Relaxed structures: Cd2SeTe

One point defect at a time was put into Cd2SeTe: Te-on-Se antisite; Cd vacancy (next to 1 Se and 3 Te); Cd vacancy (next to 3 Se and 1 Te). The perfect cell has 28 atoms. Its lattice was held, and the atoms relaxed.

A neutral Te-on-Se antisite in Cd2SeTe (R3m), 28-atom cell, relaxed in r2SCAN (VASP):
{"group": "R3", "cell": {"a": 11.88, "c": 21.994}, "sites": [["Cd", "3a", 0, 0, 0.1412], ["Cd", "3a", 0, 0, 0.6384], ["Cd", "9b", 0.0483, 0.2376, 0.8158], ["Cd", "9b", 0.0501, 0.2497, 0.3062], ["Cd", "9b", 0.1398, 0.7119, 0.6375], ["Cd", "9b", 0.1439, 0.7154, 0.1476], ["Se", "9b", 0.0445, 0.2344, 0.936], ["Se", "9b", 0.144, 0.7125, 0.2682], ["Te", "3a", 0, 0, 0.2684], ["Te", "3a", 0, 0, 0.7671], ["Te", "9b", 0.0487, 0.2404, 0.4347], ["Te", "9b", 0.1405, 0.715, 0.7657]]}

A neutral Te-on-Se antisite in Cd2SeTe (R3m), 28-atom cell, relaxed in PBEsol (Quantum ESPRESSO):
{"group": "R3", "cell": {"a": 11.782, "c": 21.813}, "sites": [["Cd", "3a", 0, 0, 0.3618], ["Cd", "3a", 0, 0, 0.8587], ["Cd", "9b", 0.0453, 0.8065, 0.0293], ["Cd", "9b", 0.049, 0.8107, 0.519], ["Cd", "9b", 0.1337, 0.4168, 0.3606], ["Cd", "9b", 0.144, 0.4293, 0.8506], ["Se", "9b", 0.0458, 0.8107, 0.3985], ["Se", "9b", 0.1435, 0.4323, 0.7304], ["Te", "3a", 0, 0, 0.233], ["Te", "3a", 0, 0, 0.7315], ["Te", "9b", 0.0486, 0.8072, 0.901], ["Te", "9b", 0.1419, 0.4263, 0.2322]]}

A neutral Cd vacancy (next to 1 Se and 3 Te) in Cd2SeTe (R3m), 28-atom cell, spin-polarized, relaxed in r2SCAN (VASP):
{"group": "R3", "cell": {"a": 11.88, "c": 21.994}, "sites": [["Cd", "3a", 0, 0, 0.6365], ["Cd", "9b", 0.0442, 0.226, 0.3034], ["Cd", "9b", 0.061, 0.2491, 0.8136], ["Cd", "9b", 0.1402, 0.723, 0.1482], ["Cd", "9b", 0.1441, 0.7146, 0.6399], ["Se", "3a", 0, 0, 0.2597], ["Se", "9b", 0.0491, 0.2405, 0.9348], ["Se", "9b", 0.1416, 0.715, 0.2696], ["Te", "3a", 0, 0, 0.7676], ["Te", "9b", 0.0543, 0.2415, 0.4343], ["Te", "9b", 0.1666, 0.7056, 0.769]]}

A neutral Cd vacancy (next to 3 Se and 1 Te) in Cd2SeTe (R3m), 28-atom cell, relaxed in r2SCAN (VASP):
{"group": "R3", "cell": {"a": 11.88, "c": 21.994}, "sites": [["Cd", "3a", 0, 0, 0.5785], ["Cd", "9b", 0.0425, 0.2247, 0.2436], ["Cd", "9b", 0.0542, 0.2429, 0.7308], ["Cd", "9b", 0.1336, 0.7085, 0.0637], ["Cd", "9b", 0.1416, 0.7147, 0.5819], ["Se", "3a", 0, 0, 0.6983], ["Se", "9b", 0.0432, 0.2362, 0.364], ["Se", "9b", 0.1453, 0.7135, 0.7], ["Te", "3a", 0, 0, 0.1816], ["Te", "9b", 0.0479, 0.2379, 0.8623], ["Te", "9b", 0.1437, 0.7171, 0.1953]]}

A neutral Cd vacancy (next to 3 Se and 1 Te) in Cd2SeTe (R3m), 28-atom cell, relaxed in PBEsol (Quantum ESPRESSO):
{"group": "R3", "cell": {"a": 11.782, "c": 21.813}, "sites": [["Cd", "3a", 0, 0, 0.4216], ["Cd", "9b", 0.0414, 0.7996, 0.603], ["Cd", "9b", 0.0482, 0.808, 0.0842], ["Cd", "9b", 0.1451, 0.4237, 0.9359], ["Cd", "9b", 0.152, 0.4433, 0.4233], ["Se", "3a", 0, 0, 0.3017], ["Se", "9b", 0.0463, 0.8143, 0.9658], ["Se", "9b", 0.1401, 0.4305, 0.3028], ["Te", "3a", 0, 0, 0.8207], ["Te", "9b", 0.0507, 0.81, 0.4714], ["Te", "9b", 0.1436, 0.4292, 0.8043]]}
